Relaxed structures from a DFT study of P on Cu's site in Cu2O (Pn-3m)

They can include metastable forms and reference structures, such as a clean host or a free molecule. Learned potentials proposed many of the starting structures, and made any amorphous part.

A periodic cell (Cu35O18P, charge +2), relaxed in r2SCAN:
54
Lattice="0 -4.2466 -8.4931 -8.4931 0 4.2466 -4.2466 8.4931 0" pbc="T T T"
P -4.622 3.908 -7.702
O -3.139 1.051 -7.399
Cu -2.071 -0.043 -6.365
Cu -6.352 0.061 -6.393
Cu -4.362 -2.093 -6.332
Cu -4.179 2.067 -6.223
Cu -6.484 4.314 -6.238
O -9.544 3.161 -5.361
O -0.972 -1.12 -5.33
O -5.391 -1.013 -5.238
O -5.381 3.134 -5.19
Cu -6.59 -2.186 -4.435
Cu -2.082 -2.151 -4.283
Cu -10.513 2.014 -4.279
Cu -8.492 4.234 -4.285
Cu -8.525 -0.105 -4.221
Cu -4.241 0.025 -4.233
Cu -2.128 2.127 -4.245
Cu -6.403 2.044 -4.137
Cu -4.311 4.214 -4.143
O -7.639 -3.463 -3.476
O -7.41 5.295 -3.223
O -7.515 0.984 -3.129
O -3.101 0.993 -3.146
Cu -8.424 -2.123 -2.267
Cu -10.585 4.275 -2.256
Cu -6.422 -0.099 -2.131
Cu -8.562 2.1 -2.095
Cu -4.19 2.1 -2.118
Cu -6.337 4.298 -2.098
Cu -8.466 6.319 -2.129
Cu -1.928 0.138 -1.981
Cu -4.108 6.528 -1.975
O -5.302 -1.125 -1.095
O -9.599 3.242 -1.071
O -5.265 3.199 -1.082
O -4.971 7.753 -0.764
Cu -6.314 6.361 -0.235
Cu -8.486 -0.009 0.028
Cu -4.293 0.001 -0.027
Cu -6.342 2.137 -0.028
Cu -2.276 2.174 0.002
Cu -8.477 4.293 -0.035
Cu -4.224 4.274 -0.001
Cu -10.648 6.338 -0.027
O -7.35 5.371 0.967
O -7.424 1.105 1.051
O -3.3 1.089 1.097
O -11.748 5.365 1.092
Cu -6.305 0.016 2.038
Cu -8.447 6.393 2.048
Cu -8.509 2.203 2.059
Cu -10.662 4.281 2.132
O -9.627 3.151 3.171

A periodic cell (Cu35O18P), relaxed in r2SCAN:
54
Lattice="0 -4.2466 -8.4931 -8.4931 0 4.2466 -4.2466 8.4931 0" pbc="T T T"
O -3.299 1.133 -7.338
Cu -5.709 4.32 -7.137
Cu -4.266 -2.092 -6.273
Cu -2.191 0.039 -6.346
Cu -4.441 2.217 -6.348
O -5.58 3.332 -5.384
O -1.073 -1.053 -5.345
O -5.292 -0.878 -5.342
O -9.566 3.164 -5.23
Cu -6.535 2.178 -4.335
P -12.583 4.215 -4.314
Cu -4.344 4.182 -4.33
Cu -2.108 -2.073 -4.207
Cu -6.23 -1.966 -4.199
Cu -8.546 -0.056 -4.211
Cu -4.216 0.075 -4.193
Cu -2.13 2.095 -4.18
Cu -8.507 4.243 -4.178
Cu -10.945 2.441 -4.144
O -7.267 -3.082 -3.171
O -7.442 1.028 -3.212
O -7.416 5.333 -3.161
O -3.149 1.054 -3.054
Cu -4.214 6.114 -2.271
Cu -2.098 -0.164 -2.152
Cu -4.222 -2.073 -2.092
Cu -8.374 -2.049 -2.097
Cu -6.358 0 -2.128
Cu -8.476 2.071 -2.11
Cu -10.482 4.309 -2.102
Cu -6.371 4.25 -2.09
Cu -4.244 2.088 -1.996
O -5.199 7.24 -1.196
O -5.302 -1.028 -1.018
O -9.562 3.109 -1.042
O -5.347 3.171 -0.996
Cu -10.591 6.281 -0.051
Cu -6.425 6.342 -0.131
Cu -8.485 -0.005 -0.027
Cu -8.52 4.23 -0.014
Cu -6.447 2.15 0.076
Cu -4.259 4.215 0.085
Cu -4.278 -0.02 0.152
Cu -2.351 2.157 0.209
O -11.589 5.083 0.943
O -7.509 5.372 1.011
O -7.474 1.032 1.116
O -3.24 0.943 1.323
Cu -6.28 0.006 2.1
Cu -10.584 4.071 2.114
Cu -6.407 4.384 2.102
Cu -8.564 6.337 2.171
Cu -8.554 1.836 2.42
O -9.644 3.055 3.332

A periodic cell (Cu35O18P, atomic moments summing to 1.8 μB), relaxed in r2SCAN:
54
Lattice="0 -4.2466 -8.4931 -8.4931 0 4.2466 -4.2466 8.4931 0" pbc="T T T"
O -3.264 1.13 -7.315
Cu -5.701 4.25 -7
Cu -2.158 0.015 -6.35
Cu -4.211 -2.132 -6.317
Cu -4.389 2.11 -6.198
O -5.289 -0.97 -5.38
O -1.055 -1.076 -5.342
O -5.51 3.282 -5.294
O -9.587 3.167 -5.233
Cu -8.546 -0.069 -4.26
Cu -6.538 2.17 -4.273
Cu -4.306 4.208 -4.269
Cu -2.111 -2.088 -4.219
Cu -6.245 -2.011 -4.215
Cu -4.266 0.058 -4.249
Cu -2.195 2.113 -4.217
Cu -11.03 2.494 -4.181
Cu -8.519 4.246 -4.191
O -7.263 -3.121 -3.157
O -7.507 1.025 -3.203
O -7.427 5.328 -3.173
O -3.226 1.065 -3.116
Cu -2.151 -0.118 -2.212
Cu -4.253 6.199 -2.239
Cu -8.382 -2.093 -2.096
Cu -4.235 -2.082 -2.101
Cu -6.394 0.013 -2.137
Cu -8.502 2.076 -2.07
Cu -10.459 4.317 -2.066
Cu -6.373 4.267 -2.088
Cu -4.255 2.124 -2.024
O -5.285 7.31 -1.194
O -5.302 -0.999 -1.05
O -9.551 3.132 -0.992
O -5.322 3.214 -0.997
Cu -6.446 6.354 -0.116
Cu -8.48 -0.005 -0.035
Cu -6.411 2.143 0.035
Cu -8.513 4.273 0.009
Cu -10.577 6.344 -0.034
Cu -4.239 0.007 0.08
Cu -2.242 2.122 0.113
Cu -4.259 4.266 0.09
O -11.6 5.192 0.984
O -7.449 1.044 1.07
O -7.482 5.377 1.053
O -3.166 0.957 1.228
Cu -6.333 -0.018 2.106
Cu -10.578 4.137 2.093
Cu -6.378 4.338 2.091
Cu -8.578 6.33 2.181
Cu -8.503 1.646 2.564
O -9.608 3.073 3.227
P -12.635 8.464 4.181

A periodic cell (Cu35O18P, charge -2), relaxed in r2SCAN:
54
Lattice="0 -4.2466 -8.4931 -8.4931 0 4.2466 -4.2466 8.4931 0" pbc="T T T"
O -3.183 1.134 -7.21
Cu -5.686 4.259 -7.021
Cu -6.336 0.121 -6.367
Cu -4.202 -2.106 -6.307
Cu -2.112 -0.001 -6.254
Cu -4.404 2.132 -6.194
O -9.66 3.217 -5.412
O -5.27 -0.958 -5.338
O -5.599 3.242 -5.268
O -1.029 -1.063 -5.2
Cu -8.561 -0.102 -4.335
Cu -6.591 2.111 -4.252
Cu -8.607 4.211 -4.285
Cu -4.365 4.203 -4.319
Cu -2.15 -2.122 -4.179
Cu -6.247 -1.999 -4.191
Cu -4.213 0.025 -4.193
Cu -2.179 2.107 -4.229
P -12.585 4.175 -4.241
Cu -10.974 2.508 -4.147
O -7.52 0.917 -3.204
O -7.484 5.223 -3.222
O -3.168 1.058 -3.084
O -7.218 -3.035 -3.034
Cu -4.254 6.199 -2.308
Cu -2.12 -0.144 -2.165
Cu -6.331 -0.002 -2.125
Cu -8.52 2.022 -2.126
Cu -10.428 4.316 -2.054
Cu -6.352 4.258 -2.124
Cu -8.434 6.363 -2.11
Cu -8.392 -2.052 -2.013
Cu -4.19 2.161 -2.03
O -5.313 7.189 -1.205
O -5.175 -0.962 -1.053
O -9.524 3.096 -1.028
O -5.193 3.327 -1.029
Cu -8.483 4.263 -0.056
Cu -6.442 6.305 -0.072
Cu -10.53 6.414 -0.078
Cu -8.444 0.106 0.01
Cu -2.159 2.202 0.046
Cu -6.331 2.286 -0.025
Cu -4.164 0.08 0.097
Cu -4.147 4.317 0.135
O -11.626 5.244 0.845
O -7.471 1.309 0.996
O -7.493 5.329 1.07
O -3.1 1.077 1.212
Cu -6.374 0.158 1.996
Cu -10.59 4.214 1.964
Cu -8.603 6.368 2.093
Cu -8.48 1.504 2.756
O -9.604 3.137 3.048

A periodic cell (Cu35O18P, charge -1, atomic moments summing to 0.8 μB), relaxed in r2SCAN:
54
Lattice="0 -4.2466 -8.4931 -8.4931 0 4.2466 -4.2466 8.4931 0" pbc="T T T"
O -3.194 1.167 -7.248
Cu -5.693 4.241 -6.962
Cu -6.356 0.124 -6.363
Cu -4.188 -2.094 -6.325
Cu -2.106 0.026 -6.291
Cu -4.391 2.108 -6.16
O -5.267 -0.958 -5.359
O -9.713 3.261 -5.362
O -1.023 -1.073 -5.267
O -5.57 3.234 -5.237
Cu -8.547 -0.119 -4.336
Cu -8.593 4.236 -4.272
Cu -4.337 4.199 -4.281
Cu -2.12 -2.112 -4.205
Cu -6.236 -2.001 -4.206
Cu -4.208 0.018 -4.21
Cu -6.583 2.114 -4.228
Cu -2.168 2.105 -4.225
Cu -10.974 2.504 -4.152
P -12.641 4.215 -4.238
O -7.532 0.919 -3.2
O -7.463 5.257 -3.228
O -7.223 -3.087 -3.096
O -3.164 1.043 -3.092
Cu -4.26 6.214 -2.281
Cu -2.115 -0.152 -2.164
Cu -6.343 -0.017 -2.139
Cu -8.508 2.038 -2.115
Cu -6.352 4.282 -2.121
Cu -8.44 6.372 -2.118
Cu -8.364 -2.077 -2.05
Cu -4.184 2.157 -2.042
Cu -10.432 4.315 -2.047
O -5.293 7.225 -1.154
O -5.2 -0.979 -1.055
O -9.512 3.116 -1.01
O -5.194 3.325 -1.047
Cu -6.336 2.285 -0.051
Cu -6.452 6.315 -0.054
Cu -10.553 6.404 -0.068
Cu -8.463 0.091 -0.032
Cu -2.145 2.147 0.037
Cu -8.493 4.287 -0.008
Cu -4.184 0.064 0.091
Cu -4.167 4.324 0.119
O -11.619 5.244 0.9
O -7.473 1.284 0.955
O -7.516 5.375 1.114
O -3.1 1.048 1.207
Cu -6.354 0.171 1.956
Cu -10.585 4.184 1.997
Cu -8.651 6.39 2.149
Cu -8.457 1.493 2.695
O -9.582 3.09 3.062

A periodic cell (Cu35O18P, charge +1, atomic moments summing to 0.9 μB), relaxed in r2SCAN:
54
Lattice="0 -4.2466 -8.4931 -8.4931 0 4.2466 -4.2466 8.4931 0" pbc="T T T"
O -3.285 1.128 -7.368
Cu -5.73 4.301 -7.083
Cu -2.19 0.039 -6.355
Cu -4.253 -2.098 -6.29
Cu -4.395 2.187 -6.331
O -1.074 -1.063 -5.362
O -5.505 3.321 -5.375
O -5.299 -0.905 -5.35
O -9.553 3.176 -5.218
Cu -6.502 2.184 -4.338
Cu -4.304 4.19 -4.297
Cu -2.107 -2.072 -4.213
Cu -6.241 -1.992 -4.205
Cu -8.53 -0.05 -4.208
Cu -4.226 0.073 -4.219
Cu -2.142 2.1 -4.184
Cu -10.931 2.438 -4.165
Cu -8.477 4.258 -4.186
O -7.301 -3.127 -3.202
O -7.443 1.056 -3.22
O -7.403 5.342 -3.151
O -3.171 1.055 -3.072
Cu -2.105 -0.144 -2.166
Cu -4.235 6.145 -2.237
Cu -8.387 -2.08 -2.109
Cu -4.231 -2.077 -2.092
Cu -6.379 0.002 -2.143
Cu -8.476 2.085 -2.102
Cu -10.493 4.309 -2.097
Cu -6.366 4.255 -2.075
Cu -4.251 2.087 -1.997
O -5.193 7.302 -1.165
O -5.329 -1.032 -1.034
O -9.563 3.121 -1.031
O -5.357 3.159 -0.986
Cu -6.416 6.364 -0.122
Cu -8.504 -0.02 -0.024
Cu -8.523 4.245 -0.002
Cu -10.596 6.279 -0.045
Cu -4.292 -0.024 0.119
Cu -6.466 2.135 0.077
Cu -4.274 4.221 0.075
Cu -2.337 2.136 0.169
O -11.588 5.117 0.993
O -7.495 5.383 1.016
O -7.482 1.005 1.123
O -3.239 0.944 1.275
Cu -6.328 -0.013 2.149
Cu -10.578 4.081 2.136
Cu -6.412 4.366 2.102
Cu -8.561 6.347 2.165
Cu -8.542 1.85 2.402
O -9.619 3.052 3.333
P -12.603 8.463 4.183

A periodic cell (Cu35O18P, charge +2), relaxed in r2SCAN:
54
Lattice="0 -4.2466 -8.4931 -8.4931 0 4.2466 -4.2466 8.4931 0" pbc="T T T"
O -3.152 1.086 -7.397
Cu -4.243 -2.131 -6.434
Cu -2.142 -0.041 -6.349
Cu -4.27 1.993 -6.217
Cu -6.51 4.155 -6.203
O -9.602 3.113 -5.456
O -5.384 -1.092 -5.401
O -1.132 -1.12 -5.246
O -5.376 3.077 -5.194
Cu -6.789 -2.284 -5.031
Cu -8.541 0.011 -4.498
P -8.527 -3.384 -4.336
Cu -4.312 -0.07 -4.285
Cu -10.562 2.055 -4.291
Cu -8.636 4.205 -4.316
Cu -2.253 -2.164 -4.205
Cu -6.442 1.975 -4.194
Cu -4.389 4.253 -4.153
O -7.543 0.875 -3.216
O -3.154 0.934 -3.226
O -7.583 5.228 -3.193
O -12.266 4.607 -2.922
Cu -4.153 2.103 -2.199
Cu -6.381 4.254 -2.183
Cu -6.365 -0.048 -2.146
Cu -1.961 0.05 -2.116
Cu -8.531 2.022 -2.15
Cu -10.728 3.945 -2.114
Cu -8.519 6.365 -2.105
Cu -4.159 6.688 -2.009
Cu -8.731 -2.493 -1.847
O -5.173 3.269 -1.188
O -5.274 -1.033 -1.038
O -9.47 3.156 -1.029
O -0.657 -0.518 -0.794
Cu -6.268 2.172 -0.189
Cu -2.034 2.144 -0.076
Cu -8.348 4.334 -0.132
Cu -8.509 -0.007 -0.042
Cu -4.154 0.016 0
Cu -10.572 2.038 -0.023
Cu -4.165 4.283 -0.028
Cu -10.666 6.441 0
Cu -6.138 6.742 0.066
O -7.359 1.124 0.858
O -7.255 5.47 0.853
O -11.872 5.493 1.041
O -3.073 1.077 1.069
Cu -8.517 2.352 1.683
Cu -6.296 0.01 1.916
Cu -6.318 4.318 1.976
Cu -10.775 4.383 2.019
Cu -8.418 6.4 1.975
O -9.642 3.245 2.903

A periodic cell (Cu35O18P, charge +1, atomic moments summing to 0.8 μB), relaxed in r2SCAN:
54
Lattice="0 -4.2466 -8.4931 -8.4931 0 4.2466 -4.2466 8.4931 0" pbc="T T T"
O -3.102 0.987 -7.343
Cu -4.243 -2.138 -6.356
Cu -2.051 -0.139 -6.329
Cu -6.396 -0.012 -6.328
Cu -4.236 1.956 -6.25
Cu -6.448 4.196 -6.281
O -5.389 -1.168 -5.268
O -5.349 3.078 -5.294
O -9.669 3.204 -5.343
O -0.987 -1.192 -5.249
Cu -8.506 0.018 -4.328
Cu -4.324 4.221 -4.268
Cu -2.112 -2.194 -4.178
Cu -4.246 -0.135 -4.232
Cu -10.535 2.024 -4.21
Cu -6.392 2.009 -4.218
Cu -8.592 4.211 -4.226
Cu -6.277 -2.274 -4.04
O -7.636 -3.537 -3.284
O -3.081 0.865 -3.191
O -7.456 5.217 -3.161
O -7.428 0.929 -3.145
Cu -4.1 2.03 -2.187
Cu -10.649 3.986 -2.244
Cu -8.518 -2.365 -2.064
Cu -6.317 -0.13 -2.126
Cu -8.466 2.049 -2.105
Cu -6.305 4.208 -2.139
Cu -8.482 6.303 -2.096
Cu -2.095 -0.171 -2
Cu -4.22 6.434 -1.979
O -5.109 3.196 -1.167
O -5.225 -1.097 -0.996
O -9.522 3.152 -1.047
O -5.033 7.608 -0.716
Cu -8.444 0.013 -0.056
Cu -6.227 2.168 -0.128
Cu -4.111 -0.011 0.016
Cu -10.553 2.007 -0.002
Cu -1.866 2.041 -0.03
Cu -4.143 4.247 -0.003
Cu -8.459 4.28 -0.024
Cu -10.656 6.396 0.001
Cu -6.262 6.529 0.231
O -7.393 1.196 0.89
O -11.839 5.404 1.005
O -3.094 1.114 1.082
O -7.412 5.353 1.072
Cu -8.488 2.405 1.807
Cu -10.714 4.408 2.067
Cu -8.527 6.435 2.104
Cu -6.597 0.098 2.223
O -9.586 3.325 3.014
P -8.464 0.604 3.735

A periodic cell (Cu35O18P, charge +1, atomic moments summing to 0.9 μB), relaxed in r2SCAN:
54
Lattice="0 -4.2466 -8.4931 -8.4931 0 4.2466 -4.2466 8.4931 0" pbc="T T T"
P -4.27 4.182 -8.422
O -3.19 1.091 -7.496
Cu -6.1 4.294 -6.66
Cu -4.186 -2.119 -6.457
Cu -2.104 0.039 -6.442
Cu -6.328 0.049 -6.331
Cu -4.244 2.015 -6.297
O -5.273 -1.103 -5.361
O -5.303 3.211 -5.362
O -1.045 -1 -5.336
O -9.664 3.337 -5.338
Cu -2.106 -2.049 -4.251
Cu -8.467 0.024 -4.328
Cu -4.242 -0.008 -4.301
Cu -2.17 2.126 -4.284
Cu -6.406 2.178 -4.305
Cu -10.974 2.489 -4.291
Cu -8.535 4.329 -4.269
Cu -4.253 4.256 -4.266
Cu -6.312 -2.081 -4.193
O -7.455 1.103 -3.23
O -3.2 1.05 -3.212
O -7.408 5.339 -3.218
O -7.353 -3.182 -3.114
Cu -2.187 -0.086 -2.174
Cu -6.391 0.027 -2.172
Cu -4.265 2.113 -2.157
Cu -8.382 -2.061 -2.058
Cu -4.238 -2.107 -2.128
Cu -8.463 2.136 -2.094
Cu -6.362 4.27 -2.138
Cu -4.369 6.316 -2.149
Cu -10.468 4.342 -2.033
O -5.317 -1.014 -1.09
O -5.32 3.172 -1.085
O -9.506 3.177 -1.001
O -5.414 7.354 -1.031
Cu -4.228 0.064 -0.061
Cu -2.093 2.284 -0.113
Cu -8.539 0.128 -0.019
Cu -6.446 2.205 0.011
Cu -4.23 4.218 -0.031
Cu -6.537 6.307 -0.015
Cu -10.64 6.409 -0.039
Cu -8.504 4.293 0.061
O -3.091 1.123 0.944
O -11.707 5.356 1.035
O -7.583 1.252 1.08
O -7.503 5.335 1.199
Cu -10.579 4.298 2.036
Cu -6.452 0.17 2.063
Cu -8.61 6.433 2.178
Cu -8.545 1.506 2.79
O -9.459 3.24 3.019

A periodic cell (Cu35O18P, charge -1, atomic moments summing to 0.9 μB), relaxed in r2SCAN:
54
Lattice="0 -4.2466 -8.4931 -8.4931 0 4.2466 -4.2466 8.4931 0" pbc="T T T"
O -3.028 1.042 -7.37
Cu -4.262 -2.033 -6.267
Cu -1.973 0.009 -6.29
Cu -6.253 0.107 -6.309
Cu -4.145 2.059 -6.269
Cu -6.337 4.303 -6.324
O -5.292 3.149 -5.264
O -5.37 -1.046 -5.133
O -0.981 -1.042 -5.134
Cu -8.685 3.995 -4.417
Cu -2.195 -2.241 -4.339
Cu -8.406 0.027 -4.214
Cu -6.362 2.088 -4.17
Cu -4.224 4.292 -4.249
Cu -6.465 -2.158 -4.105
Cu -4.184 -0.016 -4.106
O -7.6 5.08 -3.426
O -7.679 -3.346 -3.213
O -2.988 1.014 -3.116
O -7.391 1.027 -3.032
Cu -6.428 4.133 -2.295
Cu -4.709 6.219 -2.308
Cu -8.387 6.283 -2.204
Cu -8.548 -2.136 -2.065
Cu -4.084 2.139 -2.133
Cu -10.673 4.27 -2.079
Cu -6.239 -0.04 -2.049
Cu -8.409 2.168 -1.964
O -6.362 6.767 -1.667
Cu -1.891 0.22 -1.625
O -5.192 3.284 -1.161
O -5.085 -1.071 -1.039
O -9.484 3.341 -0.983
Cu -8.263 4.432 -0.053
Cu -4.091 0.095 0.032
Cu -10.534 2.189 0.05
Cu -6.238 2.274 -0.016
Cu -2.096 2.36 -0.015
Cu -4.126 4.271 0.015
Cu -10.553 6.451 -0.031
Cu -8.386 0.131 0.076
Cu -5.811 6.876 0.275
O -11.723 5.476 1.033
O -7.092 5.474 0.967
O -7.279 1.234 1.081
O -3.113 1.252 1.13
Cu -6.304 -0.054 2.029
Cu -8.379 6.307 2.023
Cu -10.605 4.413 2.056
Cu -8.49 1.758 2.571
O -9.693 7.12 3.049
O -9.488 3.386 3.089
Cu -11.505 6.682 3.929
P -8.531 -0.046 3.959

A periodic cell (Cu35O18P, charge -1, atomic moments summing to 0.8 μB), relaxed in r2SCAN:
54
Lattice="0 -4.2466 -8.4931 -8.4931 0 4.2466 -4.2466 8.4931 0" pbc="T T T"
O -3.193 1.028 -7.28
Cu -4.18 2.638 -6.808
Cu -5.838 4.339 -6.801
Cu -4.212 -2.087 -6.386
Cu -2.102 -0.028 -6.266
O -5.294 -0.995 -5.373
O -5.426 3.062 -5.31
O -9.701 3.206 -5.333
O -1.013 -1.07 -5.204
Cu -8.546 -0.063 -4.346
Cu -4.337 4.127 -4.304
Cu -8.608 4.219 -4.259
Cu -2.141 -2.123 -4.201
Cu -6.25 -2.025 -4.193
Cu -4.246 -0.045 -4.203
Cu -6.456 2.026 -4.246
Cu -10.769 2.15 -4.225
Cu -2.144 2.068 -4.231
P -12.706 4.239 -4.17
O -7.494 0.926 -3.192
O -7.498 5.264 -3.232
O -7.259 -3.087 -3.071
O -3.193 1.026 -3.149
Cu -2.171 -0.132 -2.155
Cu -4.315 6.248 -2.203
Cu -6.353 -0.045 -2.111
Cu -8.487 2.026 -2.109
Cu -4.233 2.135 -2.113
Cu -6.394 4.26 -2.147
Cu -8.49 6.364 -2.114
Cu -8.379 -2.07 -2.004
Cu -10.488 4.287 -2.019
O -5.255 3.27 -1.089
O -5.365 7.276 -1.099
O -5.252 -1.032 -1.009
O -9.523 3.089 -1.022
Cu -2.126 2.2 -0.05
Cu -6.511 6.294 -0.059
Cu -8.455 0.085 0.036
Cu -6.352 2.24 -0.032
Cu -8.524 4.266 -0.02
Cu -10.614 6.361 -0.024
Cu -4.206 0.049 0.064
Cu -4.192 4.255 0.059
O -11.733 5.247 0.937
O -7.459 1.263 1.031
O -3.116 1.109 1.097
O -7.537 5.33 1.108
Cu -6.397 0.115 2.047
Cu -10.638 4.212 2.005
Cu -6.401 4.31 2.117
Cu -8.639 6.364 2.15
Cu -8.476 1.485 2.736
O -9.541 3.146 3.005

A periodic cell (Cu35O18P, charge -2), relaxed in r2SCAN:
54
Lattice="0 -4.2466 -8.4931 -8.4931 0 4.2466 -4.2466 8.4931 0" pbc="T T T"
O -2.995 1.145 -7.369
Cu -6.102 3.739 -7.015
Cu -4.16 -2.149 -6.302
Cu -6.343 -0.076 -6.342
Cu -1.982 0.006 -6.348
Cu -4.161 1.996 -6.208
O -9.638 2.911 -5.287
O -5.37 3.092 -5.301
O -5.27 -1.117 -5.238
O -1.013 -1.062 -5.177
Cu -8.63 4.044 -4.266
Cu -2.158 -2.144 -4.176
Cu -8.399 0.034 -4.207
Cu -4.223 -0.037 -4.156
Cu -6.372 2.06 -4.175
Cu -2.156 2.059 -4.161
Cu -4.349 4.193 -4.247
Cu -6.331 -2.129 -4.107
O -7.557 5.161 -3.287
O -7.407 -3.169 -3.08
O -7.36 1.01 -3.02
O -3.15 0.973 -3.041
Cu -2.219 -0.496 -2.198
Cu -6.405 4.261 -2.116
Cu -8.529 6.298 -2.138
Cu -4.632 6.332 -2.06
Cu -8.406 -2.087 -2.01
Cu -6.257 -0.046 -1.969
Cu -8.44 2.091 -1.979
Cu -4.167 2.135 -2.02
Cu -10.617 4.29 -2.015
O -0.829 0.793 -1.026
O -9.591 3.142 -0.992
O -5.214 3.312 -1.033
O -5.2 -1.121 -0.898
Cu -6.612 6.378 -0.393
P -4.906 7.837 -0.395
Cu -6.227 2.178 0.022
Cu -2.049 2.319 0.044
Cu -8.386 0.019 0.093
Cu -4.13 0.027 0.139
Cu -8.462 4.154 0.077
Cu -4.067 4.319 0.051
Cu -10.681 6.37 0.072
O -7.33 5.267 1.021
O -7.262 1.103 1.103
O -3.015 1.138 1.146
O -11.879 5.35 1.056
Cu -6.209 -0.07 2.097
Cu -8.355 2.299 2.102
Cu -10.717 4.346 2.082
Cu -8.47 6.264 2.091
O -9.522 3.424 3.116
Cu -11.453 6.877 3.956

A periodic cell (Cu35O18P, charge -1, atomic moments summing to 0.9 μB), relaxed in r2SCAN:
54
Lattice="0 -4.2466 -8.4931 -8.4931 0 4.2466 -4.2466 8.4931 0" pbc="T T T"
O -2.944 1.064 -7.464
Cu -6.209 4.074 -6.658
Cu -4.208 -2.177 -6.359
Cu -1.964 -0.063 -6.4
Cu -6.342 -0.048 -6.353
Cu -4.057 1.901 -6.254
O -5.247 3.042 -5.39
O -5.269 -1.118 -5.278
O -9.662 2.974 -5.266
O -1.018 -1.119 -5.208
Cu -11.432 2.71 -4.422
Cu -8.591 4.081 -4.278
Cu -4.317 4.19 -4.27
Cu -2.136 -2.176 -4.166
Cu -4.202 -0.055 -4.197
Cu -8.39 0.084 -4.24
Cu -2.101 2.017 -4.166
Cu -6.314 2.076 -4.242
Cu -6.31 -2.117 -4.116
O -7.519 5.161 -3.247
O -7.338 -3.192 -3.08
O -3.121 0.935 -3.07
O -7.333 1.063 -3.075
Cu -2.218 -0.499 -2.149
Cu -4.173 2.076 -2.064
Cu -6.387 4.206 -2.116
Cu -8.524 6.281 -2.118
Cu -8.385 -2.152 -2.017
Cu -6.283 -0.043 -2.027
Cu -8.411 2.099 -1.991
Cu -10.562 4.262 -2.005
Cu -4.652 6.34 -1.95
O -9.544 3.128 -0.963
O -5.22 3.229 -1.046
O -5.287 -1.163 -0.938
O -0.854 0.829 -0.912
Cu -6.598 6.453 -0.31
P -4.906 7.893 -0.268
Cu -4.202 -0.012 0.049
Cu -6.265 2.128 0.016
Cu -2.084 2.364 -0.014
Cu -4.07 4.25 0.01
Cu -8.442 -0.003 0.075
Cu -8.436 4.188 0.082
Cu -10.744 6.352 0.088
O -3.085 1.127 1.019
O -7.333 1.081 1.103
O -7.343 5.326 1.054
O -11.948 5.369 1.113
Cu -6.266 -0.067 2.097
Cu -8.382 2.299 2.098
Cu -10.731 4.382 2.087
Cu -8.497 6.31 2.125
O -9.51 3.458 3.092

A periodic cell (Cu35O18P, charge +1, atomic moments summing to 0.9 μB), relaxed in r2SCAN:
54
Lattice="0 -4.2466 -8.4931 -8.4931 0 4.2466 -4.2466 8.4931 0" pbc="T T T"
O -3.159 1.099 -7.396
Cu -4.269 -2.096 -6.402
Cu -2.153 -0.033 -6.347
Cu -4.286 1.999 -6.216
Cu -6.521 4.173 -6.224
O -9.591 3.099 -5.477
O -5.401 -1.061 -5.363
O -1.134 -1.099 -5.238
O -5.428 3.058 -5.199
Cu -6.743 -2.32 -4.987
Cu -8.572 -0.001 -4.479
P -8.498 -3.383 -4.322
Cu -4.293 -0.065 -4.261
Cu -10.569 2.059 -4.305
Cu -8.643 4.19 -4.323
Cu -2.252 -2.162 -4.211
Cu -6.488 1.948 -4.201
Cu -4.416 4.223 -4.163
O -7.562 0.849 -3.194
O -3.131 0.93 -3.203
O -7.58 5.216 -3.211
O -12.315 4.578 -2.87
Cu -4.143 2.1 -2.192
Cu -6.394 4.228 -2.196
Cu -6.363 -0.064 -2.14
Cu -1.928 0.064 -2.088
Cu -8.539 2.025 -2.149
Cu -10.753 3.94 -2.098
Cu -8.504 6.354 -2.119
Cu -4.105 6.68 -2.024
Cu -8.716 -2.46 -1.84
O -5.169 3.273 -1.193
O -5.246 -1.036 -1.046
O -9.475 3.166 -1.032
O -0.607 -0.556 -0.807
Cu -6.264 2.192 -0.177
Cu -1.979 2.119 -0.064
Cu -8.341 4.333 -0.134
Cu -8.498 0.018 -0.048
Cu -4.144 0.028 0
Cu -10.571 2.041 -0.021
Cu -4.167 4.305 -0.039
Cu -10.681 6.449 -0.043
Cu -6.091 6.716 0.04
O -7.237 5.474 0.833
O -7.358 1.143 0.866
O -11.89 5.489 0.987
O -3.11 1.113 1.09
Cu -8.538 2.337 1.72
Cu -6.286 -0.001 1.894
Cu -6.326 4.327 1.986
Cu -10.791 4.4 1.979
Cu -8.406 6.395 1.951
O -9.668 3.283 2.883
